Relaxed structures from a DFT study of Si on O's site in Y2O3 (Ia-3)

They can include metastable forms and reference structures, such as a clean host or a free molecule. Learned potentials proposed many of the starting structures, and made any amorphous part.

A periodic cell (O95SiY64, charge +1, atomic moments summing to 0.6 μB), relaxed in r2SCAN:
160
Lattice="-10.6087 -10.6087 0 -10.6087 0 -10.6087 0 -10.6087 -10.6087" pbc="T T T"
O -12.067 -12.014 -20.247
O -14.873 -14.423 -19.859
O -17.285 -16.954 -19.751
Y -13.014 -10.681 -18.69
Y -13.611 -15.911 -18.563
Y -15.932 -13.268 -18.249
Y -10.628 -7.987 -18.202
O -17.284 -14.865 -17.411
O -14.58 -11.682 -17.427
O -9.207 -9.589 -17.351
O -16.9 -19.742 -17.323
O -14.88 -17.406 -17.288
O -11.729 -12.167 -17.343
O -12.324 -9.34 -17.188
O -19.613 -17.222 -17.062
O -14.429 -14.541 -16.975
Y -10.74 -10.712 -16.075
Y -18.406 -18.797 -16.044
Y -13.265 -18.22 -15.909
Y -15.891 -15.888 -15.909
Y -10.618 -15.897 -15.909
Y -18.537 -13.595 -15.911
Y -13.315 -12.94 -15.919
Si -10.491 -8.13 -15.066
O -14.444 -19.845 -14.871
O -17.354 -17.264 -14.882
O -12.114 -14.527 -14.871
O -9.151 -11.874 -14.883
O -14.425 -9.248 -14.864
O -11.647 -17.399 -14.542
O -16.951 -14.415 -14.526
O -14.88 -12.102 -14.529
O -12.012 -11.659 -14.463
O -6.774 -9.524 -14.465
O -14.525 -16.958 -14.414
O -19.826 -14.879 -14.432
O -9.234 -14.822 -14.412
O -11.509 -6.891 -14.38
Y -15.909 -18.557 -13.607
Y -10.63 -13.241 -13.608
Y -18.221 -15.921 -13.255
Y -12.913 -15.909 -13.262
Y -13.59 -10.604 -13.258
Y -2.993 -10.614 -13.264
Y -8.28 -10.624 -13.223
Y -12.915 -5.3 -13.228
Y -10.605 -18.565 -12.932
Y -15.91 -13.26 -12.908
Y -5.302 -13.27 -12.921
Y -10.614 -7.896 -12.441
O -11.986 -20.173 -12.132
O -9.231 -16.953 -12.115
O -14.531 -14.871 -12.095
O -17.284 -11.652 -12.095
O -6.703 -11.647 -12.142
O -11.654 -14.404 -11.986
O -20.154 -12.115 -11.99
O -9.567 -12.091 -11.989
O -12.011 -9.588 -11.997
O -14.874 -9.116 -11.978
O -4.27 -9.124 -12.009
O -6.338 -6.799 -11.979
O -9.198 -6.267 -11.966
O -11.648 -3.809 -11.981
O -12.104 -17.289 -11.667
O -6.792 -14.532 -11.654
O -3.829 -11.989 -11.651
O -17.403 -14.538 -11.646
O -14.41 -11.986 -11.648
O -9.083 -9.243 -11.607
O -12.157 -6.622 -11.525
Y -7.965 -18.226 -10.622
Y -15.897 -15.906 -10.604
Y -10.617 -15.927 -10.615
Y -13.265 -13.611 -10.602
Y -18.55 -12.914 -10.607
Y -7.965 -12.928 -10.614
Y -10.623 -10.661 -10.553
Y -15.916 -10.618 -10.609
Y -5.323 -10.599 -10.632
Y -2.645 -8.298 -10.632
Y -13.266 -2.996 -10.619
Y -13.312 -8.326 -10.548
Y -7.901 -7.577 -10.544
Y -10.597 -5.226 -10.528
O -9.135 -14.523 -9.597
O -17.408 -9.23 -9.569
O -6.795 -9.229 -9.555
O -14.437 -6.682 -9.552
O -3.8 -6.687 -9.561
O -12.111 -11.998 -9.538
O -9.093 -3.907 -9.524
O -6.36 -12.103 -9.258
O -1.038 -9.12 -9.279
O -9.576 -17.417 -9.241
O -14.866 -14.426 -9.217
O -16.947 -12.107 -9.222
O -3.961 -9.568 -9.176
O -11.645 -9.12 -9.208
O -9.565 -6.789 -9.201
O -11.985 -14.882 -9.107
O -9.229 -11.671 -9.101
O -14.539 -9.578 -9.095
O -6.664 -6.336 -9.085
O -11.996 -4.233 -9.087
O -9.226 -1.026 -9.111
Y -10.617 -13.268 -8.298
Y -5.288 -7.966 -8.296
Y -15.908 -7.947 -8.32
Y -10.599 -2.643 -8.312
Y -8.268 -15.881 -8.023
Y -18.208 -10.621 -7.965
Y -7.613 -10.609 -7.952
Y -2.989 -5.313 -7.95
Y -12.921 -10.616 -7.923
Y -8.288 -5.295 -7.913
Y -10.608 -7.954 -7.59
Y -5.299 -2.661 -7.601
O -14.532 -11.665 -6.775
O -9.228 -9.566 -6.794
O -11.994 -6.343 -6.793
O -1.368 -6.349 -6.756
O -6.678 -4.255 -6.765
O -9.549 -14.395 -6.692
O -11.653 -12.115 -6.67
O -6.342 -9.118 -6.682
O -4.252 -6.815 -6.678
O -9.56 -3.784 -6.666
O -6.805 -11.986 -6.359
O -12.103 -9.237 -6.327
O -9.116 -6.671 -6.323
O -3.803 -3.937 -6.341
O -6.794 -1.377 -6.344
Y -10.543 -15.848 -5.374
Y -2.669 -7.706 -5.367
Y -13.253 -12.935 -5.294
Y -10.6 -10.617 -5.296
Y -5.309 -10.618 -5.309
Y -7.95 -8.301 -5.301
Y -5.285 -5.309 -5.29
Y -7.957 -2.97 -5.292
Y -5.303 -0.021 -5.298
O -9.109 -11.995 -4.26
O -6.779 -6.68 -4.26
O -1.472 -3.981 -4.263
O -9.561 -9.121 -3.932
O -6.346 -3.808 -3.924
O -4.262 -1.502 -3.922
O -11.984 -11.68 -3.804
O -6.679 -9.565 -3.813
O -3.858 -6.382 -3.824
Y -10.591 -13.267 -2.989
Y -5.297 -7.963 -2.998
Y -8.291 -10.611 -2.657
Y -7.617 -5.301 -2.658
O -3.917 -4.27 -1.521
O -6.346 -6.793 -1.391
O -9.106 -9.23 -1.064
Y -10.599 -10.599 -0.021
Y -5.304 -5.311 -0.015

A periodic cell (O95SiY64, charge +3, atomic moments summing to 0.5 μB), relaxed in r2SCAN:
160
Lattice="-10.6087 -10.6087 0 -10.6087 0 -10.6087 0 -10.6087 -10.6087" pbc="T T T"
O -12.14 -11.984 -20.15
O -14.897 -14.43 -19.846
O -17.297 -16.95 -19.739
Y -13.625 -15.91 -18.574
Y -12.956 -10.602 -18.576
Y -15.918 -13.271 -18.222
Y -10.619 -7.932 -18.228
O -17.29 -14.862 -17.411
O -14.552 -11.657 -17.394
O -16.919 -19.734 -17.319
O -14.888 -17.387 -17.3
O -9.199 -9.523 -17.339
O -11.678 -12.12 -17.234
O -19.711 -17.264 -16.994
O -14.407 -14.513 -16.959
O -12.076 -9.263 -16.939
Y -10.553 -10.652 -16.085
Y -18.433 -18.769 -16.022
Y -13.284 -18.225 -15.917
Y -15.904 -15.884 -15.912
Y -18.586 -13.598 -15.912
Y -13.33 -12.933 -15.931
O -14.437 -19.838 -14.865
O -17.356 -17.251 -14.886
O -12.112 -14.503 -14.871
O -14.485 -9.234 -14.893
O -9.137 -11.975 -14.843
O -11.672 -17.393 -14.544
O -16.97 -14.408 -14.536
O -14.916 -12.121 -14.544
O -6.709 -9.52 -14.465
O -11.651 -6.804 -14.548
O -14.533 -16.944 -14.421
O -19.855 -14.875 -14.43
O -9.221 -14.929 -14.448
O -12.02 -11.587 -14.191
Y -10.608 -13.477 -13.656
Y -15.9 -18.538 -13.603
Y -18.227 -15.901 -13.274
Si -11.019 -10.589 -13.274
Y -3.01 -10.613 -13.263
Y -8.212 -10.53 -13.302
Y -12.945 -5.295 -13.277
Y -12.941 -15.94 -13.246
Y -13.937 -10.621 -13.245
Y -10.63 -18.574 -12.926
Y -15.974 -13.292 -12.886
Y -5.324 -13.276 -12.93
Y -10.54 -7.779 -12.939
O -10.188 -11.684 -12.281
O -12.012 -9.759 -12.205
O -12.014 -20.177 -12.092
O -9.251 -16.955 -12.106
O -14.527 -14.855 -12.094
O -6.837 -11.687 -12.085
O -17.324 -11.648 -12.093
O -9.231 -6.272 -12.063
O -11.612 -14.439 -11.989
O -20.209 -12.106 -11.973
O -14.918 -9.101 -11.976
O -4.295 -9.123 -11.987
O -6.352 -6.784 -11.995
O -11.689 -3.83 -11.981
O -12.127 -17.298 -11.652
O -3.876 -11.987 -11.657
O -9.147 -9.186 -11.695
O -12.086 -6.746 -11.687
O -17.427 -14.535 -11.638
O -6.813 -14.545 -11.649
O -14.502 -11.997 -11.614
Y -7.978 -18.228 -10.617
Y -15.912 -15.906 -10.604
Y -10.627 -15.947 -10.595
Y -13.255 -13.58 -10.609
Y -18.606 -12.918 -10.604
Y -15.986 -10.619 -10.564
Y -5.319 -10.588 -10.613
Y -0.023 -10.605 -10.604
Y -13.333 -8.272 -10.598
Y -2.672 -8.302 -10.609
Y -7.948 -7.576 -10.605
Y -10.64 -5.288 -10.576
Y -13.293 -2.985 -10.612
Y -7.851 -12.977 -10.507
Y -10.56 -10.493 -10.363
O -9.129 -14.528 -9.586
O -12.08 -11.934 -9.555
O -6.834 -9.235 -9.582
O -14.419 -6.683 -9.591
O -3.826 -6.682 -9.562
O -9.154 -3.922 -9.551
O -17.44 -9.226 -9.547
O -9.571 -17.408 -9.231
O -14.862 -14.403 -9.238
O -16.997 -12.107 -9.212
O -6.338 -12.122 -9.231
O -9.197 -11.683 -9.181
O -1.073 -9.111 -9.212
O -11.716 -9.045 -9.242
O -9.582 -6.808 -9.23
O -11.996 -14.852 -9.119
O -14.562 -9.554 -9.129
O -3.962 -9.58 -9.119
O -6.694 -6.338 -9.115
O -12.022 -4.256 -9.114
O -9.269 -1.034 -9.073
Y -10.633 -13.276 -8.295
Y -15.926 -7.941 -8.309
Y -5.318 -7.944 -8.305
Y -10.638 -2.666 -8.3
Y -8.295 -15.898 -7.974
Y -18.227 -10.617 -7.952
Y -8.317 -5.302 -7.958
Y -3.002 -5.304 -7.959
Y -12.97 -10.602 -7.931
Y -7.615 -10.593 -7.948
Y -10.635 -7.932 -7.598
Y -5.314 -2.664 -7.614
O -14.556 -11.659 -6.8
O -9.266 -9.581 -6.844
O -1.387 -6.363 -6.804
O -12.014 -6.34 -6.804
O -6.699 -4.263 -6.798
O -9.572 -14.413 -6.697
O -11.68 -12.105 -6.691
O -6.383 -9.114 -6.699
O -4.267 -6.81 -6.686
O -9.584 -3.802 -6.674
O -6.821 -11.988 -6.374
O -12.128 -9.229 -6.359
O -9.141 -6.688 -6.355
O -3.828 -3.935 -6.352
O -6.817 -1.377 -6.334
Y -10.611 -15.905 -5.32
Y -13.278 -12.931 -5.3
Y -15.907 -10.615 -5.319
Y -10.637 -10.618 -5.304
Y -5.367 -10.601 -5.342
Y -7.993 -8.307 -5.307
Y -2.662 -7.629 -5.308
Y -10.627 -5.337 -5.345
Y -5.31 -5.31 -5.316
Y -7.945 -3.009 -5.318
O -9.141 -11.99 -4.262
O -6.818 -6.693 -4.279
O -1.51 -3.94 -4.265
O -9.594 -9.116 -3.942
O -6.365 -3.827 -3.923
O -4.293 -1.495 -3.925
O -12.011 -11.663 -3.814
O -6.707 -9.574 -3.821
O -3.936 -6.361 -3.821
Y -10.628 -13.268 -2.99
Y -5.355 -7.932 -3.024
Y -8.331 -10.612 -2.652
Y -7.614 -5.339 -2.655
O -3.951 -4.26 -1.511
O -6.362 -6.802 -1.386
O -9.144 -9.23 -1.044
Y -5.316 -5.311 -0.013

A periodic cell (O95SiY64, charge +6), relaxed in r2SCAN:
160
Lattice="-10.6087 -10.6087 0 -10.6087 0 -10.6087 0 -10.6087 -10.6087" pbc="T T T"
Y -15.93 -15.928 -21.211
O -12.13 -12 -20.152
O -14.887 -14.434 -19.835
O -17.295 -16.954 -19.723
Y -13.618 -15.918 -18.562
Y -12.972 -10.621 -18.598
Y -15.932 -13.286 -18.22
Y -10.627 -7.94 -18.226
O -17.29 -14.879 -17.391
O -14.555 -11.679 -17.401
O -16.923 -19.703 -17.316
O -14.889 -17.394 -17.286
O -11.696 -12.165 -17.265
O -9.177 -9.531 -17.294
O -14.416 -14.535 -16.951
O -19.734 -17.284 -16.94
O -12.065 -9.296 -16.926
Y -10.562 -10.721 -16.178
Y -18.404 -18.792 -16.057
Y -13.349 -12.97 -15.97
Y -13.277 -18.215 -15.905
Y -15.908 -15.899 -15.902
Y -18.57 -13.601 -15.893
O -14.442 -19.826 -14.857
O -17.387 -17.268 -14.86
O -9.167 -12.115 -14.929
O -14.445 -9.244 -14.882
O -12.083 -14.465 -14.85
O -11.66 -6.761 -14.6
O -11.671 -17.381 -14.536
O -16.954 -14.407 -14.516
O -14.829 -12.107 -14.524
O -6.74 -9.489 -14.498
O -14.533 -16.938 -14.398
O -9.213 -14.963 -14.449
O -19.863 -14.913 -14.398
O -11.81 -11.431 -14.164
O -9.873 -9.548 -14.028
Y -10.57 -13.521 -13.657
Y -15.881 -18.528 -13.587
Y -7.965 -10.921 -13.613
Y -18.199 -15.881 -13.265
Y -13.846 -10.609 -13.257
Y -3.002 -10.612 -13.253
Y -12.992 -5.237 -13.297
Y -12.927 -15.939 -13.239
Si -10.844 -10.568 -13.191
Y -10.708 -7.624 -13
Y -10.617 -18.574 -12.922
Y -15.937 -13.275 -12.886
Y -5.277 -13.323 -12.927
O -9.89 -11.514 -12.258
O -11.762 -9.654 -12.201
O -12.009 -20.169 -12.086
O -9.239 -16.959 -12.087
O -14.502 -14.845 -12.082
O -6.782 -11.743 -12.081
O -17.282 -11.648 -12.082
O -9.185 -6.479 -12.092
O -11.568 -14.388 -11.96
O -20.184 -12.109 -11.96
O -14.819 -9.107 -11.98
O -4.3 -9.128 -11.981
O -6.318 -6.759 -11.977
O -11.676 -3.847 -11.98
O -3.863 -11.999 -11.653
O -12.134 -6.711 -11.702
O -12.123 -17.282 -11.645
O -6.804 -14.557 -11.644
O -17.404 -14.534 -11.635
O -14.424 -11.976 -11.626
Y -7.97 -18.244 -10.606
Y -10.61 -15.962 -10.577
Y -15.864 -15.879 -10.606
Y -13.261 -13.61 -10.602
Y -18.581 -12.917 -10.601
Y -15.945 -10.619 -10.563
Y -5.302 -10.608 -10.618
Y -0.017 -10.604 -10.604
Y -2.663 -8.297 -10.61
Y -13.34 -8.245 -10.551
Y -10.636 -5.277 -10.573
Y -13.285 -2.994 -10.6
Y -7.836 -13.012 -10.478
Y -7.829 -7.456 -10.511
Y -10.685 -10.645 -10.229
O -6.949 -9.264 -9.685
O -14.416 -6.68 -9.569
O -3.825 -6.686 -9.555
O -9.142 -3.948 -9.582
O -9.114 -14.544 -9.55
O -12.114 -11.96 -9.519
O -17.413 -9.241 -9.544
O -9.562 -17.422 -9.207
O -14.851 -14.401 -9.23
O -16.97 -12.1 -9.201
O -6.345 -12.12 -9.221
O -9.217 -11.72 -9.153
O -11.689 -9.064 -9.241
O -1.084 -9.122 -9.201
O -9.566 -6.827 -9.249
O -11.992 -14.86 -9.105
O -3.987 -9.583 -9.116
O -14.538 -9.54 -9.108
O -6.669 -6.33 -9.107
O -12 -4.29 -9.129
O -9.255 -1.04 -9.054
Y -5.291 -7.955 -8.289
Y -15.924 -7.93 -8.311
Y -10.626 -2.683 -8.326
Y -10.631 -13.332 -8.241
Y -8.285 -15.922 -7.952
Y -18.209 -10.632 -7.959
Y -3.001 -5.308 -7.956
Y -12.988 -10.589 -7.868
Y -7.621 -10.61 -7.931
Y -8.326 -5.303 -7.949
Y -10.616 -7.945 -7.582
Y -5.304 -2.674 -7.612
O -14.557 -11.661 -6.797
O -9.261 -9.595 -6.834
O -12.003 -6.351 -6.803
O -1.391 -6.374 -6.809
O -6.685 -4.288 -6.827
O -9.554 -14.417 -6.676
O -11.685 -12.109 -6.683
O -6.369 -9.139 -6.723
O -4.267 -6.828 -6.694
O -9.584 -3.835 -6.701
O -6.815 -11.994 -6.356
O -9.132 -6.695 -6.358
O -12.123 -9.227 -6.344
O -3.822 -3.94 -6.345
O -6.815 -1.37 -6.278
Y -10.63 -15.854 -5.35
Y -15.846 -10.596 -5.353
Y -7.926 -3.096 -5.368
Y -13.279 -12.93 -5.287
Y -10.625 -10.627 -5.282
Y -5.346 -10.609 -5.336
Y -7.974 -8.317 -5.302
Y -2.682 -7.638 -5.341
Y -10.624 -5.358 -5.344
Y -5.304 -5.327 -5.318
O -6.798 -6.705 -4.272
O -1.514 -3.921 -4.261
O -9.134 -12.003 -4.245
O -9.574 -9.122 -3.935
O -6.36 -3.832 -3.925
O -4.316 -1.477 -3.922
O -12.012 -11.667 -3.803
O -6.68 -9.582 -3.821
O -3.923 -6.367 -3.843
Y -10.617 -13.259 -2.972
Y -5.332 -7.943 -3.015
Y -8.309 -10.614 -2.641
Y -7.601 -5.365 -2.644
O -3.945 -4.273 -1.494
O -6.341 -6.824 -1.373
O -9.137 -9.237 -1.038

A periodic cell (O95SiY64, charge +5, atomic moments summing to 0.4 μB), relaxed in r2SCAN:
160
Lattice="-10.6087 -10.6087 0 -10.6087 0 -10.6087 0 -10.6087 -10.6087" pbc="T T T"
O -12.127 -11.994 -20.153
O -14.888 -14.435 -19.833
O -17.289 -16.958 -19.723
Y -13.615 -15.915 -18.559
Y -12.961 -10.615 -18.592
Y -15.916 -13.279 -18.206
Y -10.619 -7.94 -18.225
O -17.285 -14.874 -17.394
O -14.546 -11.667 -17.393
O -16.913 -19.712 -17.317
O -14.89 -17.39 -17.284
O -11.697 -12.168 -17.262
O -9.168 -9.527 -17.316
O -19.724 -17.283 -16.946
O -14.408 -14.531 -16.94
O -12.051 -9.294 -16.933
Y -10.533 -10.725 -16.18
Y -18.397 -18.797 -16.065
Y -13.28 -18.227 -15.907
Y -15.908 -15.894 -15.897
Y -18.57 -13.598 -15.896
Y -13.341 -12.956 -15.944
O -14.455 -19.835 -14.858
O -17.391 -17.267 -14.863
O -12.085 -14.482 -14.855
O -9.125 -12.071 -14.874
O -14.46 -9.24 -14.893
O -11.617 -6.78 -14.565
O -11.671 -17.391 -14.537
O -9.206 -14.963 -14.45
O -16.955 -14.406 -14.519
O -14.87 -12.113 -14.53
O -6.764 -9.502 -14.501
O -14.536 -16.947 -14.399
O -19.852 -14.892 -14.411
O -11.9 -11.49 -14.213
O -10.046 -9.575 -14.126
Y -10.567 -13.517 -13.658
Y -15.897 -18.532 -13.59
Y -8.058 -10.771 -13.442
Y -18.201 -15.873 -13.257
Y -13.899 -10.611 -13.256
Y -3.005 -10.613 -13.255
Y -12.964 -5.257 -13.284
Y -12.928 -15.944 -13.24
Si -10.962 -10.594 -13.231
Y -10.616 -18.577 -12.923
Y -15.944 -13.284 -12.881
Y -5.286 -13.316 -12.931
Y -10.646 -7.662 -12.931
O -10.041 -11.573 -12.298
O -11.883 -9.686 -12.24
O -12.006 -20.173 -12.09
O -9.236 -16.962 -12.092
O -14.504 -14.852 -12.084
O -6.787 -11.749 -12.069
O -17.293 -11.648 -12.087
O -9.2 -6.357 -12.075
O -11.578 -14.41 -11.969
O -20.185 -12.108 -11.961
O -14.862 -9.108 -11.976
O -4.298 -9.125 -11.984
O -6.331 -6.765 -11.981
O -11.674 -3.836 -11.976
O -3.862 -11.997 -11.655
O -12.115 -6.723 -11.681
O -12.116 -17.288 -11.646
O -6.796 -14.568 -11.645
O -17.404 -14.527 -11.629
O -14.449 -11.986 -11.617
Y -7.968 -18.24 -10.609
Y -10.607 -15.96 -10.583
Y -15.88 -15.893 -10.598
Y -13.255 -13.604 -10.6
Y -18.584 -12.916 -10.598
Y -15.958 -10.622 -10.562
Y -5.296 -10.596 -10.606
Y -0.016 -10.605 -10.604
Y -13.345 -8.257 -10.562
Y -2.66 -8.302 -10.61
Y -15.919 -5.324 -10.608
Y -10.627 -5.272 -10.564
Y -13.282 -2.99 -10.601
Y -7.815 -13.023 -10.467
Y -7.868 -7.517 -10.546
Y -10.625 -10.589 -10.276
O -9.112 -14.548 -9.554
O -6.861 -9.241 -9.611
O -14.412 -6.682 -9.568
O -3.818 -6.686 -9.558
O -9.138 -3.934 -9.563
O -12.083 -11.948 -9.542
O -17.417 -9.236 -9.546
O -9.558 -17.42 -9.211
O -14.849 -14.407 -9.23
O -16.972 -12.107 -9.209
O -6.326 -12.118 -9.214
O -9.198 -11.712 -9.168
O -11.702 -9.065 -9.244
O -1.071 -9.117 -9.207
O -9.564 -6.816 -9.239
O -11.985 -14.862 -9.108
O -14.544 -9.553 -9.114
O -3.964 -9.58 -9.115
O -6.678 -6.34 -9.114
O -12.005 -4.275 -9.115
O -9.256 -1.035 -9.057
Y -10.625 -13.315 -8.259
Y -5.297 -7.951 -8.293
Y -15.912 -7.938 -8.312
Y -10.625 -2.68 -8.316
Y -8.284 -15.919 -7.952
Y -18.205 -10.634 -7.967
Y -8.309 -5.305 -7.951
Y -2.994 -5.312 -7.954
Y -12.978 -10.602 -7.89
Y -7.609 -10.598 -7.934
Y -10.622 -7.941 -7.592
Y -5.303 -2.679 -7.615
O -14.558 -11.664 -6.796
O -9.259 -9.589 -6.838
O -12.006 -6.351 -6.799
O -1.379 -6.374 -6.8
O -6.676 -4.288 -6.814
O -9.553 -14.417 -6.682
O -11.676 -12.109 -6.688
O -6.37 -9.125 -6.706
O -4.25 -6.831 -6.688
O -9.576 -3.822 -6.686
O -6.815 -11.993 -6.36
O -12.125 -9.232 -6.35
O -9.131 -6.696 -6.359
O -3.815 -3.94 -6.347
O -6.81 -1.379 -6.317
Y -10.618 -15.863 -5.337
Y -13.269 -12.928 -5.294
Y -15.871 -10.62 -5.337
Y -10.625 -10.623 -5.29
Y -5.356 -10.606 -5.342
Y -7.977 -8.314 -5.304
Y -2.66 -7.639 -5.324
Y -10.619 -5.356 -5.344
Y -5.292 -5.331 -5.318
Y -7.916 -3.068 -5.344
O -9.132 -11.996 -4.25
O -6.795 -6.708 -4.276
O -1.508 -3.928 -4.259
O -9.575 -9.118 -3.936
O -6.345 -3.847 -3.925
O -4.301 -1.489 -3.925
O -12.007 -11.664 -3.805
O -6.687 -9.58 -3.817
O -3.909 -6.371 -3.831
Y -10.616 -13.259 -2.977
Y -5.337 -7.94 -3.021
Y -7.595 -5.365 -2.651
Y -8.314 -10.613 -2.644
O -3.938 -4.274 -1.495
O -6.342 -6.823 -1.375
O -9.134 -9.236 -1.038

A periodic cell (O47SiY32, charge +4), relaxed in r2SCAN:
80
Lattice="0 0 -10.6087 0 10.6087 0 10.6087 0 0" pbc="T T T"
Y 7.908 2.27 -10.594
Y 2.716 2.998 -10.603
Y 10.604 5.34 -10.574
Y 0.032 10.545 -10.591
O 3.823 1.365 -9.595
O 6.796 3.901 -9.589
O 1.524 6.688 -9.579
O 9.115 9.192 -9.6
O 6.34 6.786 -9.256
O 4.285 9.099 -9.249
O 6.681 0.999 -9.146
O 9.519 1.412 -9.112
O 1.11 3.839 -9.113
O 3.943 4.268 -9.141
O 9.24 6.346 -9.101
O 1.386 9.546 -9.097
Y 5.319 2.639 -8.359
Y 0.01 7.936 -8.343
Y 2.395 5.41 -8.078
Y 8.223 10.454 -8.099
Y 7.59 5.302 -7.992
Y 3.038 10.576 -7.991
Y 10.603 2.641 -7.715
Y 5.31 7.935 -7.631
O 1.447 1.049 -6.762
O 9.19 4.22 -6.823
O 3.929 6.331 -6.791
O 6.691 9.545 -6.797
O 4.371 1.437 -6.731
O 6.277 3.823 -6.711
O 1.067 6.751 -6.723
O 9.547 9.12 -6.737
O 6.819 6.678 -6.359
O 3.807 9.203 -6.357
O 1.04 3.569 -5.756
O 9.607 1.702 -5.734
Y 2.92 2.268 -5.388
Y 10.486 5.513 -5.381
Y 0.121 10.334 -5.413
Y 7.762 3.035 -5.338
Y 5.321 5.352 -5.297
Y 2.697 7.59 -5.29
Y 7.923 8.29 -5.29
Y 5.316 10.528 -5.303
Si 0.098 2.558 -4.773
O 6.779 1.359 -4.314
O 3.842 3.929 -4.317
O 9.059 6.659 -4.211
O 1.563 9.251 -4.213
O 9.706 3.648 -3.957
O 1.328 6.348 -3.853
O 4.252 6.788 -3.921
O 6.374 9.101 -3.921
O 9.299 9.548 -3.859
O 3.847 1.05 -3.837
O 6.739 4.237 -3.814
Y 5.308 2.642 -2.983
Y 0.008 7.94 -2.935
Y 2.97 5.293 -2.667
Y 7.655 10.598 -2.669
Y 8.283 5.312 -2.591
Y 2.386 10.529 -2.57
Y 5.325 7.93 -2.316
Y 10.598 2.664 -1.997
O 6.702 6.323 -1.518
O 3.946 9.54 -1.512
O 9.244 1.017 -1.41
O 6.364 1.477 -1.412
O 4.254 3.798 -1.411
O 1.382 4.269 -1.404
O 9.573 6.77 -1.359
O 1.07 9.098 -1.351
O 1.51 1.359 -1.071
O 3.815 6.659 -1.063
O 6.822 9.221 -1.068
O 9.117 3.92 -0.992
Y 5.316 5.293 -0.035
Y 7.934 7.59 -0.017
Y 2.701 8.277 -0.005
Y 5.318 10.584 -0.032

A periodic cell (O47SiY32, charge +6), relaxed in HSE06:
80
Lattice="0 0 -10.6087 0 10.6087 0 10.6087 0 0" pbc="T T T"
Y 5.31 0.032 -10.558
Y 5.384 5.356 -10.588
Y 7.969 7.644 -10.578
Y 7.905 2.399 -10.538
Y 2.81 3.171 -10.488
Y 0.013 5.32 -10.526
Y 2.805 8.242 -10.456
Y 10.532 10.582 -10.208
O 3.703 1.375 -9.645
O 6.833 3.954 -9.542
O 1.507 6.696 -9.549
O 9.113 9.271 -9.462
O 9.534 1.55 -9.202
O 1.092 3.815 -9.205
O 6.393 6.828 -9.209
O 4.286 9.136 -9.181
O 6.663 1.087 -9.098
O 3.976 4.311 -9.096
O 9.255 6.364 -9.108
O 1.401 9.537 -9.09
Y 5.359 2.716 -8.281
Y 0.001 7.883 -8.243
Y 3.04 0.012 -7.925
Y 8.213 0.045 -7.877
Y 2.336 5.333 -7.925
Y 7.641 5.328 -7.939
Y 0.019 2.713 -7.573
Y 5.33 7.946 -7.597
O 9.246 4.261 -6.792
O 3.963 6.352 -6.792
O 6.682 9.563 -6.774
O 1.445 1.085 -6.699
O 4.309 1.521 -6.739
O 6.369 3.83 -6.675
O 1.078 6.802 -6.676
O 9.536 9.093 -6.625
O 9.173 1.356 -6.311
O 1.508 3.948 -6.326
O 6.828 6.702 -6.33
O 3.823 9.262 -6.293
Y 0.067 10.528 -5.524
Y 5.361 0.037 -5.37
Y 2.848 2.438 -5.445
Y 0.004 5.339 -5.374
Y 7.951 3.014 -5.314
Y 5.349 5.33 -5.293
Y 2.721 7.553 -5.334
Y 7.885 8.257 -5.339
O 3.873 3.955 -4.25
O 1.482 9.133 -4.284
O 6.772 1.408 -4.246
O 9.152 6.794 -4.221
O 9.569 3.915 -3.963
O 3.898 1.124 -3.895
O 4.287 6.815 -3.893
O 6.382 9.158 -3.905
O 6.72 4.29 -3.806
O 1.406 6.254 -3.799
O 9.43 9.82 -3.523
O 0.753 1.095 -3.389
Y 5.344 2.734 -2.983
Y 0.065 7.733 -3.023
Y 2.649 10.345 -2.957
Y 8.244 5.385 -2.655
Y 7.397 0.025 -2.633
Si 10.394 0.075 -2.55
Y 3.073 5.309 -2.636
Y 10.533 3.02 -2.374
Y 5.339 7.917 -2.277
O 9.478 0.99 -1.564
O 0.732 9.735 -1.617
O 6.733 6.403 -1.457
O 6.405 1.514 -1.354
O 1.451 4.149 -1.45
O 3.863 9.511 -1.445
O 4.332 3.861 -1.349
O 9.66 6.82 -1.343
O 9.105 3.944 -1.077
O 3.851 6.695 -1
O 6.763 9.262 -1.012
